Relaxed structures: ZnS

Shear strain was applied to ZnS between [001] and [110]. The strain is the decrease of the right angle between them, in hundredths of a radian. Only the atoms relaxed in the strained cells.

ZnS (F-43m), relaxed in RPBE+D3 (VASP):
{"group": "F-43m", "cell": {"a": 5.391}, "sites": [["S", "4c", 0.25, 0.25, 0.25], ["Zn", "4a", 0, 0, 0]]}

ZnS (F-43m), +2.25% shear strain between [001] and [110], relaxed in PBEsol (Quantum ESPRESSO):
{"group": "Cm", "cell": {"a": 6.484, "b": 3.784, "c": 3.784, "beta": 124.4}, "sites": [["S", "2a", 0.25, 0.5, 0.253], ["Zn", "2a", 0, 0, 0.997]]}

ZnS (F-43m), +2.25% shear strain between [001] and [110], relaxed in RPBE+D3 (VASP):
{"group": "Cm", "cell": {"a": 6.532, "b": 3.812, "c": 3.812, "beta": 124.4}, "sites": [["S", "2a", 0.25, 0.5, 0.2532], ["Zn", "2a", 0, 0, 0.9968]]}

ZnS (F-43m), +2.25% shear strain between [001] and [110], relaxed in LDA (CP2K):
{"group": "Cm", "cell": {"a": 6.434, "b": 3.754, "c": 3.754, "beta": 124.4}, "sites": [["S", "2a", 0.25, 0, 0.747], ["Zn", "2a", 0.5, 0.5, 0.003]]}

ZnS (F-43m), +4.5% shear strain between [001] and [110], relaxed in PBEsol (Quantum ESPRESSO):
{"group": "Cm", "cell": {"a": 6.415, "b": 3.784, "c": 3.785, "beta": 123.54}, "sites": [["S", "2a", 0.2498, 0.5, 0.2558], ["Zn", "2a", 0.0002, 0, 0.9942]]}

ZnS (F-43m), +4.5% shear strain between [001] and [110], relaxed in RPBE+D3 (VASP):
{"group": "Cm", "cell": {"a": 6.463, "b": 3.812, "c": 3.813, "beta": 123.54}, "sites": [["S", "2a", 0.2498, 0.5, 0.2563], ["Zn", "2a", 0.0002, 0, 0.9937]]}

ZnS (F-43m), +4.5% shear strain between [001] and [110], relaxed in LDA (CP2K):
{"group": "Cm", "cell": {"a": 6.365, "b": 3.754, "c": 3.755, "beta": 123.54}, "sites": [["S", "2a", 0.2502, 0, 0.7442], ["Zn", "2a", 0.4998, 0.5, 0.0058]]}

ZnS (F-43m), +6.75% shear strain between [001] and [110], relaxed in PBEsol (Quantum ESPRESSO):
{"group": "Cm", "cell": {"a": 6.345, "b": 3.784, "c": 3.786, "beta": 122.67}, "sites": [["S", "2a", 0.2496, 0.5, 0.2585], ["Zn", "2a", 0.0004, 0, 0.9915]]}

ZnS (F-43m), +6.75% shear strain between [001] and [110], relaxed in RPBE+D3 (VASP):
{"group": "Cm", "cell": {"a": 6.393, "b": 3.812, "c": 3.814, "beta": 122.67}, "sites": [["S", "2a", 0.2495, 0.5, 0.2593], ["Zn", "2a", 0.0005, 0, 0.9907]]}

ZnS (F-43m), +6.75% shear strain between [001] and [110], relaxed in LDA (CP2K):
{"group": "Cm", "cell": {"a": 6.296, "b": 3.754, "c": 3.756, "beta": 122.67}, "sites": [["S", "2a", 0.2504, 0, 0.7415], ["Zn", "2a", 0.4996, 0.5, 0.0085]]}
